Relaxed structures: Fe3Co6Ni2Pd4

The Pd and Ni atoms of Fe3Co6Ni2Pd4 were arranged in different patterns on the sites that they share. All patterns used one cell of 15 atoms with 6 of these sites, and the atoms and the lattice relaxed.

Fe3Co6Ni2Pd4 (Cm), Cm order with 67% unlike pairs, spin-polarized, relaxed in PBEsol:
{"group": "Cm", "cell": {"a": 4.449, "b": 7.697, "c": 10.527, "beta": 98.54}, "sites": [["Co", "2a", 0.0053, 0, 0.0047], ["Co", "2a", 0.2005, 0, 0.6011], ["Co", "4b", 0.0164, 0.3375, 0.0042], ["Co", "4b", 0.2002, 0.341, 0.601], ["Fe", "2a", 0.3928, 0, 0.1941], ["Fe", "4b", 0.3859, 0.3354, 0.1942], ["Ni", "2a", 0.1035, 0.5, 0.8015], ["Ni", "2a", 0.2949, 0.5, 0.3982], ["Pd", "4b", 0.1043, 0.1669, 0.8019], ["Pd", "4b", 0.2946, 0.1669, 0.3988]]}

Fe3Co6Ni2Pd4 (Cm), Cm order with 67% unlike pairs, spin-polarized, relaxed in r2SCAN:
{"group": "Cm", "cell": {"a": 4.522, "b": 7.757, "c": 10.675, "beta": 99.64}, "sites": [["Co", "2a", 0.0249, 0, 0.005], ["Co", "2a", 0.1996, 0, 0.6015], ["Co", "4b", 0.0371, 0.3385, 0.0041], ["Co", "4b", 0.2008, 0.3433, 0.6009], ["Fe", "2a", 0.3758, 0, 0.1944], ["Fe", "4b", 0.3708, 0.3347, 0.195], ["Ni", "2a", 0.1114, 0.5, 0.8016], ["Ni", "2a", 0.2817, 0.5, 0.3954], ["Pd", "4b", 0.1115, 0.1674, 0.8024], ["Pd", "4b", 0.2831, 0.1673, 0.3986]]}

Fe3Co6Ni2Pd4 (Cm), Cm order with 33% unlike pairs, spin-polarized, relaxed in PBEsol:
{"group": "Cm", "cell": {"a": 4.457, "b": 7.727, "c": 10.454, "beta": 98.04}, "sites": [["Co", "2a", 0.2029, 0, 0.5929], ["Co", "2a", 0.4947, 0.5, 0.0104], ["Co", "4b", 0.1872, 0.3279, 0.5929], ["Co", "4b", 0.4972, 0.1658, 0.01], ["Fe", "2a", 0.3881, 0, 0.1987], ["Fe", "4b", 0.3995, 0.3295, 0.1987], ["Ni", "4b", 0.2943, 0.1667, 0.3972], ["Pd", "2a", 0.095, 0.5, 0.8004], ["Pd", "2a", 0.2944, 0.5, 0.3975], ["Pd", "4b", 0.0945, 0.1665, 0.8009]]}
